Relaxed structures: TiWO5

In TiWO5, every Ti atom was replaced by Zr or Sn. Each began in the structure of TiWO5, and the atoms and the lattice relaxed within its symmetry.

ZrWO5 (I4mm), unstable to distortion according to a learned potential, relaxed in LDA (VASP):
{"group": "I4mm", "cell": {"a": 5.272, "c": 9.694}, "sites": [["O", "2a", 0, 0, 0.01], ["O", "8c", 0.2402, 0.2402, 0.2474], ["W", "2a", 0, 0, 0.1966], ["Zr", "2a", 0, 0, 0.8036]]}

ZrWO5 (I4mm), held on the lattice of TiWO5, relaxed in LDA (VASP):
{"group": "I4mm", "cell": {"a": 5.103, "c": 9.187}, "sites": [["O", "2a", 0, 0, 0.0046], ["O", "8c", 0.2402, 0.2402, 0.2504], ["W", "2a", 0, 0, 0.1958], ["Zr", "2a", 0, 0, 0.7981]]}
